Crystal record: InNaS (P4/mmm)

InNaS was derived from InCuO (Cmme; itself made from Cu2O by substitution) by replacing Cu by Na, then replacing O by S.

We optimised the atoms and lattice with plane-wave PBE in VASP, keeping the symmetry. For comparison we relaxed it with the machine-learned potential SevenNet-0.

Computing times, on virtual CPUs of a shared server
Method | k-points | One run
PBE (VASP) | 10×10×7 | not given
r2SCAN (GPAW) | 10×10×7 | 2.2 min on 4 CPUs
SevenNet-0 | n/a | under 1 s on 1 CPU
One run is the wall time to compute the 3-atom cell from scratch, at fixed geometry with those k-points, plus any analysis of its bands, orbitals and charges, which differs between methods.

A machine-learned potential finds that this structure, once disturbed, distorts and gains at least 91 meV per atom. The density of states is a broadened average over interpolated bands, and can be 20% or more from the value at the Fermi level itself. The formation energy's elemental references include the S8 molecule. The Fermi velocity is from interpolated bands, which at times puts it 10 to 20% too low.

The crystal is tetragonal (P4/mmm). Its primitive cell in JSON:
{"lattice_angstrom": [[3.9677, 0.0, 0.0], [0.0, 0.0, 3.9677], [0.0, -5.3241, 0.0]], "species": ["S", "Na", "In"], "fractional": [[0.0, 0.5, 0.5], [0.5, 0.0, 0.5], [0.0, 0.5, 0.0]]}

Property | PBE | SevenNet-0
Formation energy (eV/atom) | −0.484 | −0.506
Volume per atom (Å³) | 27.94 | 28.27
Bulk modulus (GPa) | 22 | 17
Density of states at E_F (states/eV per atom) | 0.33 | n/a
Shear modulus (GPa) | 13 | 9
Debye temperature from elasticity (K) | 217 | 179
Highest phonon at Γ (cm⁻¹) | n/a | 171
Mean Fermi velocity (10⁵ m/s) | 6.0 | n/a

It has no band gap in PBE, and the states at the Fermi level are mainly S p and In p. Local-orbital LDA in the program CP2K disagrees on the volume per atom, giving 25.33 Å³.

At 0 K, PBE in the program GPAW finds it unstable, with imaginary vibration at the zone centre (down to 42i cm⁻¹).